Crystal record: HfTaGe (I4/mmm)

This crystal was derived from ZrTaGe (I4/mmm) by replacing Zr by Hf.

How was it computed?
Our DFT code relaxed the cell in r2SCAN, with our DFT code's soft PAW datasets, plane waves to 500 eV, Gaussian smearing of 0.1 eV. A copy was also relaxed with the hybrid HSE06 (our DFT code) and PBEsol (our DFT code).

Computing times, on virtual CPUs of a shared AMD EPYC server
Method | k-points | One run
r2SCAN (our DFT code) | 9×9×9 | 62 s on 1 CPU
r2SCAN (VASP) | 9×9×9 | not given
PBEsol (our DFT code) | 9×9×9 | 35 s on 1 CPU
MS2 (VASP) | 9×9×9 | not given
r2SCAN-L (VASP) | 9×9×9 | not given
HSE06 (our DFT code) | 7×7×7 | 37 s on 6 CPUs
HSE12s (our DFT code) | 7×7×7 | 48 s on 6 CPUs
One run is the wall time to compute the 6-atom cell from scratch, at fixed geometry with those k-points, plus any analysis of its bands, orbitals and charges, which differs between methods.

HSE06 tends to make a metal's bands too wide and its moments too large, so a GGA is often nearer to measurement. The density of states is a broadened average over interpolated bands, and can be 20% or more from the value at the Fermi level itself.

Where are the atoms?
The crystal is tetragonal (I4/mmm). Its primitive cell in JSON:
{"lattice_angstrom": [[-2.7262, 0.0, 2.7262], [-2.7262, 0.0, -2.7262], [0.0, -7.3579, 2.7262]], "species": ["Ge", "Ge", "Hf", "Hf", "Ta", "Ta"], "fractional": [[0.3643, 0.6357, 0.2713], [0.6357, 0.3643, 0.7287], [0.1764, 0.8236, 0.6471], [0.8236, 0.1764, 0.3529], [0.5, 0.0, 0.0], [0.0, 0.5, 0.0]]}

What is known of its stability?
At 0 K, PBEsol finds no imaginary vibration at the zone centre.

What does the calculation predict?
Property | Method and value
Formation energy (eV/atom) | r2SCAN gives −0.629, HSE06 gives −0.674, PBEsol gives −0.621
Volume per atom (Å³) | r2SCAN gives 18.23, HSE06 gives 18.27, PBEsol gives 17.89
Bulk modulus (GPa) | r2SCAN gives 167, HSE06 gives 169, PBEsol gives 169
Density of states at E_F (states/eV per atom) | r2SCAN gives 0.40, HSE06 gives 0.32, PBEsol gives 0.45
Shear modulus (GPa) | r2SCAN gives 77, HSE06 gives 79, PBEsol gives 69
Highest phonon at Γ (cm⁻¹) | HSE06 gives 240, PBEsol gives 239

It has no band gap in r2SCAN, and the states at the Fermi level are mainly Ta d and Hf d. It has none in HSE06 or HSE12s either.